Crystal record: Cs2AuBr (Cmcm)

Cs2AuBr was modelled from Cs2AgCl (Cmcm) by replacing Ag by Au, then replacing Cl by Br.

Method
Structure relaxed by r2SCAN in our DFT code. Relaxed separately: the hybrid HSE06 (our DFT code), PBEsol (our DFT code) and the machine-learned potential PET-MAD-S 1.6.

Computing times, on virtual CPUs of a shared AMD EPYC server
Method | k-points | One run
r2SCAN (our DFT code) | 6×5×5 | 1.8 min on 1 CPU
r2SCAN (GPAW) | 6×5×5 | not given
PBEsol (our DFT code) | 6×5×5 | 57 s on 1 CPU
MVS (VASP) | 6×5×5 | not given
HSE06 (our DFT code) | 6×5×5 | 44 s on 8 CPUs
DD-r2SCANH (our DFT code) | 3×3×3 | 79 s on 2 CPUs
PET-MAD-S 1.6 | n/a | under 1 s on 1 CPU
One run is the wall time to compute the 8-atom cell from scratch, at fixed geometry with those k-points, plus any analysis of its bands, orbitals and charges, which differs between methods. One run of DD-r2SCANH (our DFT code) leaves out the run for its permittivity.

The formation energy's elemental references include the Br2 molecule.

Structure
The crystal is orthorhombic (Cmcm). Its primitive cell in extended XYZ format, in Å:
8
Lattice="0 0 -5.092 0.9293 -5.0347 0 -13.1283 -5.0263 0" pbc="T T T"
Br -4.218 -5.985 -3.819
Br -7.981 -4.076 -1.273
Au -11.818 -7.388 -3.819
Au -0.381 -2.673 -1.273
Cs -0.716 -5.338 -3.819
Cs -11.483 -4.723 -1.273
Cs -7.796 -6.645 -3.819
Cs -4.403 -3.416 -1.273

Stability
At 0 K, PBEsol finds no imaginary vibration at the zone centre, though PET-MAD-S 1.6 finds a vibration that is very soft or unstable.

Properties
Property | r2SCAN | HSE06 | PBEsol | PET-MAD-S 1.6
Band gap (eV) | 1.08 | 1.21 | 0.47 | n/a
Formation energy (eV/atom) | −1.229 | −1.107 | −1.048 | −1.218
Volume per atom (Å³) | 45.04 | 46.73 | 42.73 | 44.55
Bulk modulus (GPa) | n/a | n/a | 11 | 11
Harmonic-mean electron mass (m_e) | 0.739 | n/a | 0.715 | n/a
Harmonic-mean hole mass (m_e) | 0.59 | n/a | 0.47 | n/a
Shear modulus (GPa) | n/a | n/a | 6 | 5
Debye temperature from elasticity (K) | n/a | n/a | 101 | 93

In r2SCAN the gap is direct; the valence edge is mainly Au s. The hybrid DD-r2SCANH in our DFT code disagrees on the band gap, giving 1.88 eV.